Crystal record: Li3Hg2In3Se8 (P-4)

This crystal was built from Ag3Hg2In3Te8 (P-4) by replacing Te by Se, then replacing Ag by Li.

r2SCAN: meta-GGA DFT (our DFT code), gave the structure
HSE06: hybrid DFT (VASP), at the r2SCAN geometry
PBEsol: plane-wave DFT (our DFT code), relaxed for itself

Computing times, on virtual CPUs of a shared AMD EPYC server
Method | k-points | One run
r2SCAN (our DFT code) | 5×5×2 | 85 s on 2 CPUs
r2SCAN (VASP) | 5×5×2 | not given
PBEsol (our DFT code) | 5×5×2 | 98 s on 1 CPU
SCAN (VASP) | 5×5×2 | not given
TASK (GPAW) | 5×5×2 | not given
PBE0 (VASP) | 3×3×1 | not given
HSE06 (VASP) | 3×3×1 | not given
One run is the wall time to compute the 16-atom cell from scratch, at fixed geometry with those k-points, plus any analysis of its bands, orbitals and charges, which differs between methods.

Spin-orbit coupling is left out of the properties listed below, though the crystal holds Hg.

The crystal is tetragonal (P-4). Its primitive cell in POSCAR format:
Li3Hg2In3Se8
1.0
6.0466 0 0
0 6.0466 0
0 0 11.8543
Li In Se Hg
3 3 8 2
Direct
0 0 0
0 0.5 0.2421
0.5 0 0.7579
0.5 0.5 0
0 0.5 0.7545
0.5 0 0.2455
0.2448 0.2482 0.1218
0.2482 0.7552 0.8782
0.7552 0.7518 0.1218
0.7518 0.2448 0.8782
0.2443 0.7459 0.365
0.7459 0.7557 0.635
0.7557 0.2541 0.365
0.2541 0.2443 0.635
0 0 0.5
0.5 0.5 0.5

Li has 4 Se at 2.55 to 2.56 Å; In has 4 Se at 2.60 Å; Hg has 4 Se at 2.67 to 2.68 Å.

Property | r2SCAN | HSE06 | PBEsol
Band gap (eV) | 1.32 | 1.80 | 0.90
Formation energy (eV/atom) | −0.848 | n/a | −0.679
Volume per atom (Å³) | 27.09 | n/a | 26.54
Bulk modulus (GPa) | n/a | n/a | 37
Harmonic-mean electron mass (m_e) | 0.164 | n/a | 0.125
Harmonic-mean hole mass (m_e) | 0.41 | n/a | 0.34

In r2SCAN the gap is direct; the valence edge is mainly Se p. PBE0 typically makes a semiconductor's gap 0.5 eV too wide. The hybrid PBE0 in the program VASP disagrees on the band gap, giving 2.34 eV.

At 0 K, PBEsol finds a vibration that is very soft or unstable.